Nb2Fe3 (I4/mmm)

Nb2Fe3 was built from V2Ru3 (I4/mmm) by replacing V by Nb, then replacing Ru by Fe.

We optimised the atoms and lattice with plane-wave r2SCAN in VASP, keeping the symmetry. For comparison we relaxed it with PBEsol (Quantum ESPRESSO) and the machine-learned potential PET-OMat-S.

Computing times, on virtual CPUs of a shared AMD EPYC server
Method | k-points | One run
r2SCAN (VASP) | 11×11×11 | not given
PBEsol (Quantum ESPRESSO) | 11×11×11 | 3.5 min on 8 CPUs
PET-OMat-S | n/a | under 1 s on 1 CPU
One run is the wall time to compute the 5-atom cell from scratch, at fixed geometry with those k-points, plus any analysis of its bands, orbitals and charges, which differs between methods.

r2SCAN tends to overstate a metal's moments. The density of states is a broadened average over interpolated bands, and can be 20% or more from the value at the Fermi level itself. The spins were started parallel, and another order may lie lower.

The crystal is tetragonal (I4/mmm). Its primitive cell in extended XYZ format, in Å:
5
Lattice="0 -3.0568 0 -3.0568 0 0 1.5284 -1.5284 -7.5274" pbc="T T T"
Nb -1.528 -1.528 -1.55
Nb 0 -3.057 -5.978
Fe 0 0 0
Fe -1.528 -1.528 -4.418
Fe 0 -3.057 -3.109

Property | r2SCAN | PBEsol | PET-OMat-S
Formation energy (eV/atom) | 0.039 | −0.036 | −0.016
Spin moment per atom (μB) | 1.00 | 0.88 | n/a
Volume per atom (Å³) | 14.07 | 13.39 | 14.03
Bulk modulus (GPa) | n/a | n/a | 170
Density of states at E_F (states/eV per atom) | 0.73 | 0.81 | n/a

It has no band gap in r2SCAN, and the states at the Fermi level are mainly Fe d and Nb d.

At 0 K, PET-OMat-S finds no imaginary vibration in a supercell of 80 atoms. In r2SCAN it is unstable against its elements.